AsSbS3 (C2/m)

AsSbS3 was built from BiSbSe3 (C2/m; itself made from Sb2Te3 by substitution) by replacing Se by S, then replacing Bi by As.

We optimised the atoms and lattice with plane-wave r2SCAN+D3(BJ) in our DFT code, keeping the symmetry. We then ran the hybrid HSE06 (VASP) on the result. For comparison we relaxed it with rVV10 (our DFT code).

Computing times, on virtual CPUs of a shared Intel Xeon (Granite Rapids) server
Method | k-points | One run
r2SCAN+D3(BJ) (our DFT code) | 6×6×3 | 2.2 min on 1 CPU
rVV10 (our DFT code) | 6×6×3 | 77 s on 1 CPU
GLLB-SC (GPAW) | 6×6×3 | not given
HSE06 (VASP) | 4×4×2 | not given
One run is the wall time to compute the 10-atom cell from scratch, at fixed geometry with those k-points, plus any analysis of its bands, orbitals and charges, which differs between methods.

The formation energy's elemental references include the S8 molecule. A review of the runs doubts the band gap from LDA (CP2K), as the k-points may have missed a band edge, or a crossing of bands.

Property | r2SCAN+D3(BJ) | HSE06 | rVV10
Band gap (eV) | 0.90 | 1.33 | 0.62
Formation energy (eV/atom) | −0.254 | n/a | −0.278
Volume per atom (Å³) | 23.77 | n/a | 24.24
Bulk modulus (GPa) | n/a | n/a | 25

In r2SCAN+D3(BJ) the gap is indirect; the valence edge is mainly S p. Local-orbital LDA in the program CP2K disagrees on the volume per atom, giving 21.28 Å³.

At 0 K, r2SCAN+D3(BJ) finds no imaginary vibration at the zone centre.

The crystal is monoclinic (C2/m). Its primitive cell in JSON:
{"lattice_angstrom": [[6.962, -1.8265, -0.0631], [6.962, 1.8265, -0.0631], [-0.9542, 0.0, 9.3551]], "species": ["S", "S", "S", "S", "S", "S", "Sb", "Sb", "As", "As"], "fractional": [[0.1529, 0.1529, 0.6663], [0.8471, 0.8471, 0.3337], [0.5614, 0.5614, 0.3429], [0.4386, 0.4386, 0.6571], [0.3577, 0.3577, 0.0059], [0.6423, 0.6423, 0.9941], [0.7621, 0.7621, 0.8204], [0.2379, 0.2379, 0.1796], [0.0173, 0.0173, 0.7809], [0.9827, 0.9827, 0.2191]]}